Monoclinic Cd2HgSeTe2 from first principles

This crystal was modelled from Cd2ZnSeTe2 (Cm; itself made from CdTe by substitution) by replacing Zn by Hg.

How was it computed?
We optimised the atoms and lattice with plane-wave r2SCAN in our DFT code, keeping the symmetry. We then ran the hybrid HSE06 (VASP) on the result.

Computing times, on virtual CPUs of a shared AMD EPYC server
Method | k-points | One run
r2SCAN (our DFT code) | 6×4×6 | 2.2 min on 1 CPU
TASK (GPAW) | 6×4×6 | not given
HSE06 (VASP) | 3×3×3 | not given
HSE12s (VASP) | 3×3×3 | not given
One run is the wall time to compute the 6-atom cell from scratch, at fixed geometry with those k-points, plus any analysis of its bands, orbitals and charges, which differs between methods.

Spin-orbit coupling is left out of the properties listed below, though the crystal holds Hg and Te. For the thermal conductivity, force constants were fitted to randomly displaced supercells, with k-meshes of their own, for the phonons' Boltzmann equation with three-phonon, four-phonon and isotope scattering. The crystal is perfect, ordered and at its 0 K volume, and conduction and scattering by electrons are left out. With r2SCAN or PBEsol, half of about 90 measured crystals came within a fifth and nine in ten within a factor of 2, not counting the softest and most anharmonic, for which no value is given. Heat that tunnels between modes is added, by Wigner's formula. Where a gap was too narrow for Born charges, long-range dipole forces are left out, which in tests changed a value by up to about 10%. A random alloy can conduct several times less than an ordered one, and tens of times less if its masses differ widely. A learned potential lacks long-range dipole forces, and is typically 10 to 25% from DFT.

What does the calculation predict?
Property | r2SCAN | HSE06
Band gap (eV) | 0.45 | 0.87
Formation energy (eV/atom) | −0.486 | n/a
Volume per atom (Å³) | 33.12 | n/a
Mean lattice thermal conductivity at 300 K (W/(m K)) | 1.40 | n/a

In r2SCAN the valence edge is mainly Te p; the conduction edge is mainly Cd s and Hg s. Local-orbital rev-vdW-DF2 in the program CP2K disagrees on the band gap, giving 0.00 eV. PBEsol in our DFT code disagrees on the band gap, giving 0.00 eV.

What is known of its stability?
At 0 K, r2SCAN finds no imaginary vibration at the zone centre.

Where are the atoms?
The crystal is monoclinic (Cm). Its primitive cell in fractional coordinates:
a, b, c = 4.552, 6.404, 7.868 Å; α, β, γ = 65.97°, 106.81°, 90°
Hg 0.3398 0.6517 0.6797
Se 0.5006 0.2447 0.0012
Cd 0.0008 0.0208 0.0016
Cd 0.6585 0.3302 0.3169
Te 0.8353 0.9179 0.6706
Te 0.165 0.5846 0.3299